Relaxed structures: B4P2AsSb

In B4P2AsSb, one As atom in 8 was replaced by S or Te. All runs used one cell of 64 atoms, in which the atoms and the lattice relaxed.

B4P2AsSb (P-4m2), relaxed in r2SCAN+D3(BJ):
{"group": "P-4m2", "cell": {"a": 3.354, "c": 9.563}, "sites": [["As", "1a", 0, 0, 0], ["B", "2g", 0, 0.5, 0.352], ["B", "2g", 0, 0.5, 0.874], ["P", "2f", 0.5, 0.5, 0.2405], ["Sb", "1d", 0, 0, 0.5]]}

S substituting for As in B4P2AsSb (P-4m2), 1 in 8, relaxed in r2SCAN:
{"group": "I-42m", "cell": {"a": 9.514, "c": 19.155}, "sites": [["As", "2b", 0, 0, 0.5], ["As", "4c", 0, 0.5, 0], ["As", "8i", 0.2495, 0.2495, 0.9993], ["B", "8i", 0.1229, 0.1229, 0.0618], ["B", "8i", 0.1249, 0.1249, 0.3241], ["B", "8i", 0.1251, 0.1251, 0.824], ["B", "8i", 0.1256, 0.1256, 0.5633], ["B", "16j", 0.1246, 0.3748, 0.437], ["B", "16j", 0.1248, 0.3737, 0.1755], ["P", "16j", 0.0003, 0.2501, 0.6202], ["P", "16j", 0.0018, 0.2492, 0.8803], ["S", "2a", 0, 0, 0], ["Sb", "4d", 0, 0.5, 0.25], ["Sb", "4e", 0, 0, 0.25], ["Sb", "8i", 0.2497, 0.2497, 0.25]]}

S substituting for As in B4P2AsSb (P-4m2), 1 in 8, relaxed in PBEsol:
{"group": "I-42m", "cell": {"a": 9.474, "c": 19.07}, "sites": [["As", "2b", 0, 0, 0.5], ["As", "4c", 0, 0.5, 0], ["As", "8i", 0.2494, 0.2494, 0.9993], ["B", "8i", 0.1219, 0.1219, 0.0614], ["B", "8i", 0.1248, 0.1248, 0.3243], ["B", "8i", 0.1251, 0.1251, 0.8242], ["B", "8i", 0.1257, 0.1257, 0.5634], ["B", "16j", 0.1245, 0.3748, 0.4369], ["B", "16j", 0.1247, 0.3735, 0.1752], ["P", "16j", 0.0004, 0.2501, 0.6202], ["P", "16j", 0.0019, 0.249, 0.8805], ["S", "2a", 0, 0, 0], ["Sb", "4d", 0, 0.5, 0.25], ["Sb", "4e", 0, 0, 0.25], ["Sb", "8i", 0.2497, 0.2497, 0.25]]}

S substituting for As in B4P2AsSb (P-4m2), 1 in 8, relaxed in r2SCAN+D3(BJ):
{"group": "I-42m", "cell": {"a": 9.473, "c": 19.075}, "sites": [["As", "2b", 0, 0, 0.5], ["As", "4c", 0, 0.5, 0], ["As", "8i", 0.2495, 0.2495, 0.9994], ["B", "8i", 0.1226, 0.1226, 0.0617], ["B", "8i", 0.1249, 0.1249, 0.3242], ["B", "8i", 0.1251, 0.1251, 0.8241], ["B", "8i", 0.1256, 0.1256, 0.5633], ["B", "16j", 0.1245, 0.3748, 0.437], ["B", "16j", 0.1248, 0.3737, 0.1754], ["P", "16j", 0.0003, 0.2501, 0.6202], ["P", "16j", 0.0019, 0.2491, 0.8803], ["S", "2a", 0, 0, 0], ["Sb", "4d", 0, 0.5, 0.25], ["Sb", "4e", 0, 0, 0.25], ["Sb", "8i", 0.2497, 0.2497, 0.25]]}

Te substituting for As in B4P2AsSb (P-4m2), 1 in 8, relaxed in r2SCAN:
{"group": "I-42m", "cell": {"a": 9.558, "c": 19.252}, "sites": [["As", "2b", 0, 0, 0.5], ["As", "4c", 0, 0.5, 0], ["As", "8i", 0.2475, 0.2475, 0.4998], ["B", "8i", 0.1239, 0.1239, 0.5632], ["B", "8i", 0.1247, 0.1247, 0.8238], ["B", "8i", 0.1252, 0.1252, 0.324], ["B", "8i", 0.1339, 0.1339, 0.0674], ["B", "16j", 0.1235, 0.3741, 0.6766], ["B", "16j", 0.1245, 0.3753, 0.437], ["P", "16j", 0.0001, 0.2525, 0.1215], ["P", "16j", 0.0003, 0.2497, 0.3797], ["Sb", "4d", 0, 0.5, 0.25], ["Sb", "4e", 0, 0, 0.2503], ["Sb", "8i", 0.2499, 0.2499, 0.7501], ["Te", "2a", 0, 0, 0]]}

Te substituting for As in B4P2AsSb (P-4m2), 1 in 8, relaxed in PBEsol:
{"group": "I-42m", "cell": {"a": 9.518, "c": 19.167}, "sites": [["As", "2b", 0, 0, 0.5], ["As", "4c", 0, 0.5, 0], ["As", "8i", 0.2474, 0.2474, 0.4997], ["B", "8i", 0.1239, 0.1239, 0.5633], ["B", "8i", 0.1247, 0.1247, 0.8241], ["B", "8i", 0.1252, 0.1252, 0.3243], ["B", "8i", 0.1338, 0.1338, 0.0675], ["B", "16j", 0.1235, 0.3741, 0.6763], ["B", "16j", 0.1245, 0.3753, 0.4369], ["P", "16j", 0.0001, 0.2526, 0.8785], ["P", "16j", 0.0003, 0.2497, 0.3798], ["Sb", "4d", 0, 0.5, 0.25], ["Sb", "4e", 0, 0, 0.2503], ["Sb", "8i", 0.2499, 0.2499, 0.7501], ["Te", "2a", 0, 0, 0]]}

Te substituting for As in B4P2AsSb (P-4m2), 1 in 8, relaxed in r2SCAN+D3(BJ):
{"group": "I-42m", "cell": {"a": 9.517, "c": 19.171}, "sites": [["As", "2b", 0, 0, 0.5], ["As", "4c", 0, 0.5, 0], ["As", "8i", 0.2474, 0.2474, 0.4998], ["B", "8i", 0.1239, 0.1239, 0.5632], ["B", "8i", 0.1247, 0.1247, 0.8239], ["B", "8i", 0.1252, 0.1252, 0.3241], ["B", "8i", 0.1339, 0.1339, 0.0674], ["B", "16j", 0.1235, 0.3741, 0.6765], ["B", "16j", 0.1245, 0.3753, 0.437], ["P", "16j", 0.0001, 0.2526, 0.1215], ["P", "16j", 0.0003, 0.2497, 0.3798], ["Sb", "4d", 0, 0.5, 0.25], ["Sb", "4e", 0, 0, 0.2503], ["Sb", "8i", 0.2499, 0.2499, 0.7501], ["Te", "2a", 0, 0, 0]]}
